Relaxed structures: Ca2PbI6

One point defect at a time was put into Ca2PbI6: Pb-on-Ca antisite; I vacancy; I interstitial. The perfect cell has 27 atoms. Its lattice was held, and the atoms relaxed.

Ca2PbI6 (P-31m), relaxed in LDA (SIESTA):
{"group": "P-31m", "cell": {"a": 7.65, "c": 6.742}, "sites": [["Ca", "2c", "1/3", "2/3", 0], ["I", "6k", 0, 0.345, 0.7347], ["Pb", "1a", 0, 0, 0]]}

A neutral Pb-on-Ca antisite in Ca2PbI6 (P-31m), 27-atom cell, relaxed in r2SCAN+D3(BJ) (our DFT code):
{"group": "R32", "cell": {"a": 13.572, "c": 21.023}, "sites": [["Ca", "6c", 0, 0, 0.3328], ["Ca", "9d", 0, 0.6654, 0], ["I", "18f", 0.1049, 0.8856, 0.752], ["I", "18f", 0.1054, 0.887, 0.4183], ["I", "18f", 0.1069, 0.8811, 0.0874], ["Pb", "3a", 0, 0, 0], ["Pb", "9d", 0, 0.3331, 0]]}

A neutral Pb-on-Ca antisite in Ca2PbI6 (P-31m), 27-atom cell, relaxed in rVV10 (our DFT code):
{"group": "R32", "cell": {"a": 13.608, "c": 20.721}, "sites": [["Ca", "6c", 0, 0, 0.3323], ["Ca", "9d", 0, 0.6655, 0], ["I", "18f", 0.1037, 0.8848, 0.755], ["I", "18f", 0.1037, 0.8864, 0.4209], ["I", "18f", 0.1064, 0.8799, 0.0907], ["Pb", "3a", 0, 0, 0], ["Pb", "9d", 0, 0.3333, 0]]}

A neutral Pb-on-Ca antisite in Ca2PbI6 (P-31m), 27-atom cell, relaxed in r2SCAN+rVV10 (our DFT code):
{"group": "R32", "cell": {"a": 13.533, "c": 20.947}, "sites": [["Ca", "6c", 0, 0, 0.3328], ["Ca", "9d", 0, 0.6655, 0], ["I", "18f", 0.105, 0.8856, 0.7526], ["I", "18f", 0.1055, 0.887, 0.4189], ["I", "18f", 0.1069, 0.8812, 0.088], ["Pb", "3a", 0, 0, 0], ["Pb", "9d", 0, 0.333, 0]]}

A neutral Pb-on-Ca antisite in Ca2PbI6 (P-31m), 27-atom cell, relaxed in LDA (SIESTA):
{"group": "R32", "cell": {"a": 13.251, "c": 20.226}, "sites": [["Ca", "6c", 0, 0, 0.3324], ["Ca", "9d", 0, 0.6653, 0], ["I", "18f", 0.1037, 0.8849, 0.7554], ["I", "18f", 0.1038, 0.8865, 0.4216], ["I", "18f", 0.1064, 0.8798, 0.091], ["Pb", "3a", 0, 0, 0], ["Pb", "9d", 0, 0.3334, 0]]}

A neutral I vacancy in Ca2PbI6 (P-31m), 27-atom cell, spin-polarized, relaxed in r2SCAN+D3(BJ) (our DFT code):
26
Lattice="-3.9179 -6.7859 -7.0076 -3.9179 6.7859 -7.0076 7.8357 0 -7.0076" pbc="T T T"
I 1.315 -2.301 -15.817
I 1.315 2.301 -15.817
I -2.784 0 -15.743
Ca 3.88 -2.276 -14.014
Pb -0.01 0 -13.999
Ca 3.88 2.276 -14.014
Pb -7.363 0 -13.76
I -1.414 -2.35 -12.266
I -1.414 2.35 -12.266
I 2.589 -4.457 -12.214
I 2.654 0 -12.231
I 2.589 4.457 -12.214
I -2.599 -4.471 -8.801
I 1.34 -2.266 -8.832
I -2.725 0 -8.799
I 5.157 0 -8.795
I 1.34 2.266 -8.832
I -2.599 4.471 -8.801
Ca -0.011 -4.415 -7.104
Ca -0.011 4.415 -7.104
Ca 3.966 -2.205 -7.036
Pb -0.013 0 -6.994
Ca 3.966 2.205 -7.036
I -1.37 -2.369 -5.216
I 2.658 0 -5.215
I -1.37 2.369 -5.216

A neutral I vacancy in Ca2PbI6 (P-31m), 27-atom cell, spin-polarized, relaxed in rVV10 (our DFT code):
26
Lattice="-3.9284 -6.8042 -6.907 -3.9284 6.8042 -6.907 7.8568 0 -6.907" pbc="T T T"
I 1.328 -2.317 -15.647
I -2.786 0 -15.576
I 1.328 2.317 -15.647
Ca 3.893 -2.282 -13.818
Pb -0.005 0 -13.787
Ca 3.893 2.282 -13.818
Pb -7.419 0 -13.554
I 2.584 -4.458 -11.984
I -1.421 -2.369 -12.025
I 2.697 0 -11.992
I -1.421 2.369 -12.025
I 2.584 4.458 -11.984
I 1.349 -2.299 -8.756
I 1.349 2.299 -8.756
I -2.602 -4.476 -8.728
I -2.76 0 -8.747
I 5.214 0 -8.694
I -2.602 4.476 -8.728
Ca -0.016 -4.449 -6.988
Ca -0.016 4.449 -6.988
Ca 3.971 -2.219 -6.936
Pb -0.025 0 -6.902
Ca 3.971 2.219 -6.936
I -1.382 -2.386 -5.087
I 2.677 0 -5.092
I -1.382 2.386 -5.087

A neutral I vacancy in Ca2PbI6 (P-31m), 27-atom cell, spin-polarized, relaxed in r2SCAN+rVV10 (our DFT code):
26
Lattice="-3.9067 -6.7667 -6.9824 -3.9067 6.7667 -6.9824 7.8135 0 -6.9824" pbc="T T T"
I 1.31 -2.293 -15.771
I 1.31 2.293 -15.771
I -2.766 0 -15.704
Ca 3.869 -2.27 -13.965
Ca 3.869 2.27 -13.965
Pb -0.009 0 -13.947
Pb -7.35 0 -13.71
I 2.582 -4.447 -12.161
I -1.407 -2.344 -12.209
I 2.65 0 -12.175
I -1.407 2.344 -12.209
I 2.582 4.447 -12.161
I -2.595 -4.462 -8.781
I 1.334 -2.264 -8.807
I -2.716 0 -8.781
I 5.165 0 -8.765
I 1.334 2.264 -8.807
I -2.595 4.462 -8.781
Ca -0.015 -4.413 -7.072
Ca -0.015 4.413 -7.072
Ca 3.952 -2.201 -7.011
Pb -0.014 0 -6.97
Ca 3.952 2.201 -7.011
I -1.368 -2.36 -5.187
I 2.649 0 -5.187
I -1.368 2.36 -5.187

A neutral I vacancy in Ca2PbI6 (P-31m), 27-atom cell, spin-polarized, relaxed in LDA (SIESTA):
26
Lattice="-3.8252 -6.6254 -6.7421 -3.8252 6.6254 -6.7421 7.6504 0 -6.7421" pbc="T T T"
I 1.294 -2.265 -15.275
I 1.294 2.265 -15.275
I -2.715 0 -15.212
Ca 3.791 -2.221 -13.48
Pb -0.007 0 -13.463
Ca 3.791 2.221 -13.48
Pb -7.221 0 -13.281
I 2.532 -4.362 -11.696
I -1.379 -2.306 -11.729
I 2.621 0 -11.689
I -1.379 2.306 -11.729
I 2.532 4.362 -11.696
I -2.531 -4.335 -8.547
I 1.311 -2.255 -8.549
I -2.685 0 -8.536
I 5.075 0 -8.499
I 1.311 2.255 -8.549
I -2.531 4.335 -8.547
Ca -0.032 -4.342 -6.804
Ca 3.864 -2.158 -6.764
Ca 3.864 2.158 -6.764
Ca -0.032 4.342 -6.804
Pb -0.018 0 -6.746
I -1.346 -2.311 -4.951
I 2.605 0 -4.957
I -1.346 2.311 -4.951

A neutral I interstitial in Ca2PbI6 (P-31m), 27-atom cell, relaxed in r2SCAN+D3(BJ) (our DFT code):
28
Lattice="-3.9179 -6.7859 -7.0076 -3.9179 6.7859 -7.0076 7.8357 0 -7.0076" pbc="T T T"
Pb 0.067 -0.01 -20.499
I 1.413 -2.342 -15.829
I -2.815 -0.015 -15.803
I 1.512 2.483 -15.803
Pb 0.005 0.097 -14.274
Ca 0.046 -4.493 -14.015
Ca -4.054 2.055 -13.755
Ca 0.338 4.591 -13.755
I -1.305 -2.175 -12.452
I 2.627 0.095 -12.452
I -1.317 2.386 -12.329
I 2.542 -4.298 -12.083
I -4.973 -0.213 -11.943
I 2.762 4.253 -11.943
I -0.038 -2.954 -9.117
I 2.668 -1.392 -9.117
I -2.618 0.048 -8.809
I 1.359 2.343 -8.809
I -2.612 4.629 -8.671
I -2.864 -4.731 -8.622
I 5.62 0.167 -8.622
Pb 0.164 -0.179 -7.19
Ca -3.877 -2.234 -7.008
Ca -3.773 2.288 -7.03
Ca -0.004 4.464 -7.03
I -1.168 2.128 -5.3
I -1.351 -2.303 -5.171
I 2.761 0.071 -5.171

A neutral I interstitial in Ca2PbI6 (P-31m), 27-atom cell, relaxed in rVV10 (our DFT code):
28
Lattice="-3.9284 -6.8042 -6.907 -3.9284 6.8042 -6.907 7.8568 0 -6.907" pbc="T T T"
Pb 0.065 -0.007 -20.193
I 1.423 -2.359 -15.64
I -2.82 -0.002 -15.628
I 1.503 2.493 -15.628
Pb 0.004 0.098 -14.058
Ca 0.042 -4.515 -13.822
Ca -4.054 2.055 -13.517
Ca 0.339 4.591 -13.517
I -1.351 -2.208 -12.248
I 2.678 0.119 -12.248
I -1.324 2.399 -12.055
I 2.542 -4.297 -11.858
I -4.984 -0.233 -11.727
I 2.785 4.252 -11.728
I -0.04 -2.98 -8.99
I 2.692 -1.403 -8.99
I -2.612 0.043 -8.741
I 1.36 2.336 -8.741
I -2.891 -4.737 -8.572
I 5.639 0.188 -8.572
I -2.62 4.643 -8.647
Pb 0.166 -0.181 -7.049
Ca -3.773 2.307 -6.973
Ca -0.021 4.473 -6.973
Ca -3.877 -2.241 -6.915
I -1.195 2.176 -5.177
I -1.371 -2.32 -5.025
I 2.786 0.08 -5.025

A neutral I interstitial in Ca2PbI6 (P-31m), 27-atom cell, relaxed in r2SCAN+rVV10 (our DFT code):
28
Lattice="-3.9067 -6.7667 -6.9824 -3.9067 6.7667 -6.9824 7.8135 0 -6.9824" pbc="T T T"
Pb 0.066 -0.009 -20.423
I 1.41 -2.338 -15.781
I -2.811 -0.016 -15.758
I 1.51 2.479 -15.758
Pb 0.003 0.099 -14.23
Ca 0.043 -4.481 -13.966
Ca -4.045 2.046 -13.699
Ca 0.341 4.578 -13.699
I -1.303 -2.163 -12.402
I 2.615 0.099 -12.402
I -1.311 2.375 -12.272
I 2.534 -4.284 -12.028
I -4.963 -0.218 -11.888
I 2.761 4.242 -11.888
I -0.038 -2.949 -9.085
I 2.664 -1.389 -9.085
I -2.605 0.048 -8.788
I 1.352 2.333 -8.788
I -2.607 4.621 -8.653
I -2.86 -4.719 -8.603
I 5.607 0.17 -8.603
Pb 0.168 -0.186 -7.163
Ca -3.864 -2.226 -6.983
Ca -3.759 2.283 -7.007
Ca -0.007 4.449 -7.007
I -1.164 2.12 -5.271
I -1.348 -2.294 -5.139
I 2.751 0.073 -5.139

A neutral I interstitial in Ca2PbI6 (P-31m), 27-atom cell, relaxed in LDA (SIESTA):
28
Lattice="-3.8252 -6.6254 -6.7421 -3.8252 6.6254 -6.7421 7.6504 0 -6.7421" pbc="T T T"
Pb 0.067 -0.014 -19.666
I 1.393 -2.311 -15.281
I -2.778 -0.003 -15.27
I 1.48 2.456 -15.27
Pb -0.003 0.107 -13.76
Ca 0.04 -4.397 -13.493
Ca -3.964 1.992 -13.201
Ca 0.346 4.48 -13.201
I -1.302 -2.124 -11.963
I 2.579 0.117 -11.963
I -1.282 2.323 -11.779
I 2.463 -4.164 -11.557
I -4.837 -0.247 -11.423
I 2.721 4.117 -11.423
I -0.054 -2.901 -8.789
I 2.628 -1.352 -8.789
I -2.544 0.042 -8.541
I 1.325 2.275 -8.541
I -2.819 -4.631 -8.36
I 5.509 0.177 -8.36
I -2.567 4.549 -8.427
Pb 0.168 -0.189 -6.886
Ca -3.774 -2.182 -6.75
Ca -3.668 2.247 -6.801
Ca -0.023 4.351 -6.801
I -1.155 2.103 -5.043
I -1.333 -2.254 -4.898
I 2.708 0.079 -4.898
